Relaxed structures: V

Films of V were cut with (001) or (111) faces. Each has the bulk's composition, and bare surfaces. The in-plane lattice was held at the bulk's, and all atoms relaxed.

V (Fd-3m), relaxed in r2SCAN (VASP):
{"group": "Fd-3m", "origin": 2, "cell": {"a": 6.894}, "sites": [["V", "8a", 0.125, 0.125, 0.125], ["V", "16d", 0, 0, 0.5]]}

V (Fd-3m), relaxed in PBEsol (Quantum ESPRESSO):
{"group": "Fd-3m", "origin": 2, "cell": {"a": 6.837}, "sites": [["V", "8a", 0.125, 0.125, 0.125], ["V", "16d", 0, 0, 0.5]]}

The (001) surface of V (Fd-3m), 8.0 Å film, relaxed in r2SCAN (VASP):
14
Lattice="4.8747 0 0 0 4.8747 0 0 0 19.8369" pbc="T T F"
V 0.984 0 6.542
V 3.89 0 6.542
V 0 2.437 7.514
V 2.437 1.194 8.165
V 2.437 3.68 8.165
V 0 0 9.103
V 1.219 2.437 9.918
V 3.656 2.437 9.918
V 2.437 0 10.734
V 0 1.194 11.672
V 0 3.68 11.672
V 2.437 2.437 12.323
V 1.453 0 13.295
V 3.422 0 13.295

The (001) surface of V (Fd-3m), 8.0 Å film, relaxed in PBEsol (Quantum ESPRESSO):
14
Lattice="4.8344 0 0 0 4.8344 0 0 0 19.8369" pbc="T T F"
V 0.933 0 6.539
V 3.901 0 6.539
V 0 2.417 7.54
V 2.417 1.183 8.182
V 2.417 3.652 8.182
V 0 0 9.108
V 1.209 2.417 9.918
V 3.626 2.417 9.918
V 2.417 0 10.729
V 0 1.183 11.655
V 0 3.652 11.655
V 2.417 2.417 12.297
V 1.484 0 13.297
V 3.35 0 13.297

The (111) surface of V (Fd-3m), 9.9 Å film, relaxed in r2SCAN (VASP):
15
Lattice="4.8747 0 0 -2.4373 4.2216 0 0 0 20.8946" pbc="T T F"
V 1.19 0.687 6.541
V 3.685 0.687 6.541
V 2.437 2.848 6.541
V 0 2.814 7.963
V 2.437 1.407 8.453
V 0 0 8.951
V 2.437 0 10.447
V -1.219 2.111 10.447
V 1.219 2.111 10.447
V 0 0 11.944
V 0 2.814 12.441
V 2.437 1.407 12.931
V 0 1.374 14.353
V -1.247 3.535 14.353
V 1.247 3.535 14.353

The (111) surface of V (Fd-3m), 9.9 Å film, relaxed in PBEsol (Quantum ESPRESSO):
15
Lattice="4.8344 0 0 -2.4172 4.1867 0 0 0 20.8946" pbc="T T F"
V 1.18 0.681 6.574
V 3.655 0.681 6.574
V 2.417 2.825 6.574
V 0 2.791 7.982
V 2.417 1.396 8.478
V 0 0 8.958
V 2.417 0 10.447
V -1.209 2.093 10.447
V 1.209 2.093 10.447
V 0 0 11.937
V 0 2.791 12.417
V 2.417 1.396 12.912
V 0 1.362 14.32
V -1.238 3.506 14.32
V 1.238 3.506 14.32
